Relaxed structures: La2O2S

Films of La2O2S with (11-20) faces were cut to different thicknesses. Each has the bulk's composition, and bare surfaces. The in-plane lattice was held at the bulk's, and all atoms relaxed.

The (11-20) surface of La2O2S (P-3m1), 6.0 Å film, relaxed in PBEsol (GPAW):
15
Lattice="6.8785 0 0 0 6.9646 0 0 0 17.0158" pbc="T T F"
S 0 3.482 6.444
O 2.592 1.05 6.647
La 4.847 1.148 6.608
La 2.032 5.816 6.608
O 4.287 5.915 6.647
S 0 0 8.508
La 1.816 2.34 8.508
O 4.328 2.291 8.508
La 5.062 4.625 8.508
O 2.55 4.674 8.508
O 2.592 1.05 10.369
La 4.847 1.148 10.408
La 2.032 5.816 10.408
O 4.287 5.915 10.369
S 0 3.482 10.572

The (11-20) surface of La2O2S (P-3m1), 8.0 Å film, relaxed in PBEsol (GPAW):
20
Lattice="6.8785 0 0 0 6.9646 0 0 0 19.0237" pbc="T T F"
S 0 3.482 6.453
O 2.613 1.065 6.641
La 4.881 1.152 6.646
La 1.997 5.813 6.646
O 4.265 5.9 6.641
La 1.883 2.337 8.424
La 4.996 4.628 8.424
S 0 0 8.464
O 4.339 2.306 8.51
O 2.539 4.659 8.51
O 2.539 1.177 10.514
O 4.339 5.788 10.514
La 4.996 1.146 10.599
S 0 3.482 10.559
La 1.883 5.819 10.599
La 1.997 2.33 12.377
O 4.265 2.417 12.383
O 2.613 4.547 12.383
La 4.881 4.634 12.377
S 0 0 12.57
